Relaxed structures: Rh3PtAl4

In Rh3PtAl4, a fraction x of the Rh atoms was replaced by Ir. Every composition used one cell of 16 atoms with 6 of these sites, and the atoms and the lattice relaxed.

Rh3PtAl4 (Pmmm), relaxed in HSE06 (doubtful: the k-mesh, or the interpolation on it, may be too coarse):
{"group": "Pmmm", "cell": {"a": 3.212, "b": 4.088, "c": 8.182}, "sites": [["Al", "1f", 0.5, 0.5, 0], ["Al", "1h", 0.5, 0.5, 0.5], ["Al", "2s", 0.5, 0, 0.2433], ["Pt", "1c", 0, 0, 0.5], ["Rh", "1a", 0, 0, 0], ["Rh", "2r", 0, 0.5, 0.2529]]}

IrRh5Pt2Al8 (Fmmm), relaxed in PBEsol (doubtful: the k-mesh, or the interpolation on it, may be too coarse):
{"group": "Fmmm", "cell": {"a": 6.429, "b": 8.188, "c": 16.387}, "sites": [["Al", "8e", 0.25, 0.25, 0], ["Al", "8f", 0.25, 0.25, 0.25], ["Al", "16n", 0.2492, 0, 0.3777], ["Ir", "4a", 0, 0, 0], ["Pt", "8i", 0, 0, 0.2504], ["Rh", "4b", 0, 0, 0.5], ["Rh", "16m", 0, 0.2496, 0.1265]]}

IrRh5Pt2Al8 (Fmmm), relaxed in HSE06 (doubtful: the k-mesh, or the interpolation on it, may be too coarse):
{"group": "Fmmm", "cell": {"a": 6.435, "b": 8.179, "c": 16.365}, "sites": [["Al", "8e", 0.25, 0.25, 0], ["Al", "8f", 0.25, 0.25, 0.25], ["Al", "16n", 0.2492, 0, 0.3781], ["Ir", "4a", 0, 0, 0], ["Pt", "8i", 0, 0, 0.2504], ["Rh", "4b", 0, 0, 0.5], ["Rh", "16m", 0, 0.2496, 0.1266]]}

Ir3Rh3Pt2Al8 (Fmm2), relaxed in PBEsol (doubtful: the k-mesh, or the interpolation on it, may be too coarse):
{"group": "Fmm2", "cell": {"a": 6.483, "b": 8.176, "c": 16.349}, "sites": [["Al", "8b", 0.25, 0.25, 0.1283], ["Al", "8b", 0.25, 0.25, 0.3718], ["Al", "8d", 0.2496, 0, 0.7502], ["Al", "8d", 0.2498, 0, 0.9997], ["Ir", "4a", 0, 0, 0.1235], ["Ir", "4a", 0, 0, 0.3762], ["Ir", "4a", 0, 0, 0.6242], ["Pt", "8c", 0, 0.2499, 0.9998], ["Rh", "4a", 0, 0, 0.8762], ["Rh", "8c", 0, 0.2498, 0.2501]]}

Ir3Rh3Pt2Al8 (Fmm2), relaxed in HSE06 (doubtful: the k-mesh, or the interpolation on it, may be too coarse):
{"group": "Fmm2", "cell": {"a": 6.467, "b": 8.181, "c": 16.347}, "sites": [["Al", "8b", 0.25, 0.25, 0.1286], ["Al", "8b", 0.25, 0.25, 0.3715], ["Al", "8d", 0.2496, 0, 0.7502], ["Al", "8d", 0.2497, 0, 0.9997], ["Ir", "4a", 0, 0, 0.1233], ["Ir", "4a", 0, 0, 0.3763], ["Ir", "4a", 0, 0, 0.6243], ["Pt", "8c", 0, 0.25, 0.4999], ["Rh", "4a", 0, 0, 0.8763], ["Rh", "8c", 0, 0.2497, 0.25]]}

Ir5RhPt2Al8 (Fmmm), relaxed in PBEsol (doubtful: the k-mesh, or the interpolation on it, may be too coarse):
{"group": "Fmmm", "cell": {"a": 6.527, "b": 8.165, "c": 16.336}, "sites": [["Al", "8e", 0.25, 0.25, 0], ["Al", "8f", 0.25, 0.25, 0.25], ["Al", "16n", 0.2489, 0, 0.1219], ["Ir", "4b", 0, 0, 0.5], ["Ir", "16m", 0, 0.25, 0.3737], ["Pt", "8i", 0, 0, 0.2499], ["Rh", "4a", 0, 0, 0]]}

Ir5RhPt2Al8 (Fmmm), relaxed in HSE06 (doubtful: the k-mesh, or the interpolation on it, may be too coarse):
{"group": "Fmmm", "cell": {"a": 6.507, "b": 8.171, "c": 16.34}, "sites": [["Al", "8e", 0.25, 0.25, 0], ["Al", "8f", 0.25, 0.25, 0.25], ["Al", "16n", 0.2489, 0, 0.1216], ["Ir", "4b", 0, 0, 0.5], ["Ir", "16m", 0, 0.2499, 0.3736], ["Pt", "8i", 0, 0, 0.2499], ["Rh", "4a", 0, 0, 0]]}
